Relaxed structures: Cs2MnBr6

Films of Cs2MnBr6 were cut with (110) or (111) faces. Each has the bulk's composition, and bare surfaces. Indices refer to the conventional cell of the ordered crystal (Fm-3m). The in-plane lattice was held at the bulk's, and all atoms relaxed.

The (110) surface of Cs2MnBr6 (Fm-3m), 11.2 Å film, spin-polarized, relaxed in HSE06:
27
Lattice="10.9294 0 0 0 7.7282 0 0 0 23.8896" pbc="T T F"
Br 5.465 2.118 6.406
Br 5.465 5.61 6.406
Br 2.995 3.864 8.131
Mn 5.465 3.864 8.116
Br 7.935 3.864 8.131
Cs 2.942 0 8.217
Cs 7.987 0 8.217
Br 5.465 2.124 9.902
Br 5.465 5.605 9.902
Br 0 1.734 10.187
Br 0 5.994 10.187
Mn 0 0 11.945
Br 2.465 0 11.945
Br 8.464 0 11.945
Cs 2.744 3.864 11.945
Cs 8.185 3.864 11.945
Br 0 1.734 13.703
Br 0 5.994 13.703
Br 5.465 2.124 13.987
Br 5.465 5.605 13.987
Cs 2.942 0 15.673
Cs 7.987 0 15.673
Br 2.995 3.864 15.758
Mn 5.465 3.864 15.774
Br 7.935 3.864 15.758
Br 5.465 2.118 17.484
Br 5.465 5.61 17.484

The (110) surface of Cs2MnBr6 (Fm-3m), 11.2 Å film, spin-polarized, relaxed in PBEsol:
27
Lattice="10.5365 0 0 0 7.4504 0 0 0 23.8896" pbc="T T F"
Br 5.268 2.008 6.548
Br 5.268 5.442 6.548
Mn 5.268 3.725 8.224
Cs 2.796 0 8.322
Cs 7.741 0 8.322
Br 2.835 3.725 8.253
Br 7.702 3.725 8.253
Br 5.268 2.014 9.994
Br 5.268 5.437 9.994
Br 0 1.712 10.215
Br 0 5.739 10.215
Mn 0 0 11.945
Br 2.431 0 11.945
Br 8.105 0 11.945
Cs 2.644 3.725 11.945
Cs 7.893 3.725 11.945
Br 0 1.712 13.675
Br 0 5.739 13.675
Br 5.268 2.014 13.895
Br 5.268 5.437 13.895
Cs 2.796 0 15.568
Cs 7.741 0 15.568
Br 2.835 3.725 15.637
Br 7.702 3.725 15.637
Mn 5.268 3.725 15.666
Br 5.268 2.008 17.342
Br 5.268 5.442 17.342

The (110) surface of Cs2MnBr6 (Fm-3m), 11.2 Å film, spin-polarized, relaxed in r2SCAN:
27
Lattice="10.7494 0 0 0 7.601 0 0 0 23.8896" pbc="T T F"
Br 5.375 2.062 6.449
Br 5.375 5.539 6.449
Cs 2.847 0 8.239
Cs 7.903 0 8.239
Br 2.907 3.8 8.179
Mn 5.375 3.8 8.151
Br 7.842 3.8 8.179
Br 5.375 2.062 9.94
Br 5.375 5.539 9.94
Br 0 1.736 10.192
Br 0 5.865 10.192
Mn 0 0 11.945
Br 2.463 0 11.945
Br 8.286 0 11.945
Cs 2.7 3.8 11.945
Cs 8.049 3.8 11.945
Br 0 1.736 13.698
Br 0 5.865 13.698
Br 5.375 2.062 13.949
Br 5.375 5.539 13.949
Cs 2.847 0 15.65
Cs 7.903 0 15.65
Br 2.907 3.8 15.71
Mn 5.375 3.8 15.738
Br 7.842 3.8 15.71
Br 5.375 2.062 17.441
Br 5.375 5.539 17.441

The (111) surface of Cs2MnBr6 (Fm-3m), 12.2 Å film, spin-polarized, relaxed in HSE06:
18
Lattice="7.7282 0 0 -3.8641 6.6929 0 0 0 22.125" pbc="T T F"
Cs 0 0 6.523
Br 3.864 0.215 6.477
Br 2.118 3.239 6.477
Br 5.61 3.239 6.477
Mn 3.864 2.231 7.888
Br 2.123 1.226 9.334
Br 5.605 1.226 9.334
Br 3.864 4.241 9.334
Cs 0 4.462 9.472
Cs 3.864 2.231 12.653
Br 0 2.452 12.791
Br -1.741 5.467 12.791
Br 1.741 5.467 12.791
Mn 0 4.462 14.237
Cs 0 0 15.602
Br -1.746 3.454 15.648
Br 1.746 3.454 15.648
Br 0 6.478 15.648

The (111) surface of Cs2MnBr6 (Fm-3m), 12.2 Å film, spin-polarized, relaxed in PBEsol:
18
Lattice="7.4504 0 0 -3.7252 6.4523 0 0 0 22.125" pbc="T T F"
Cs 0 0 6.641
Br 3.725 0.165 6.611
Br 2.005 3.144 6.611
Br 5.445 3.144 6.611
Mn 3.725 2.151 7.999
Br 2.01 1.161 9.427
Br 5.44 1.161 9.427
Br 3.725 4.131 9.427
Cs 0 4.302 9.532
Cs 3.725 2.151 12.593
Br 0 2.321 12.698
Br -1.715 5.292 12.698
Br 1.715 5.292 12.698
Mn 0 4.302 14.126
Cs 0 0 15.484
Br -1.72 3.309 15.514
Br 1.72 3.309 15.514
Br 0 6.287 15.514

The (111) surface of Cs2MnBr6 (Fm-3m), 12.2 Å film, spin-polarized, relaxed in r2SCAN:
18
Lattice="7.601 0 0 -3.8005 6.5826 0 0 0 22.125" pbc="T T F"
Cs 0 0 6.541
Br 3.8 0.18 6.532
Br 2.056 3.201 6.532
Br 5.545 3.201 6.532
Mn 3.8 2.194 7.939
Br 2.061 1.19 9.383
Br 5.54 1.19 9.383
Br 3.8 4.203 9.383
Cs 0 4.388 9.505
Cs 3.8 2.194 12.62
Br 0 2.38 12.742
Br -1.74 5.393 12.742
Br 1.74 5.393 12.742
Mn 0 4.388 14.186
Cs 0 0 15.584
Br -1.744 3.381 15.593
Br 1.744 3.381 15.593
Br 0 6.402 15.593
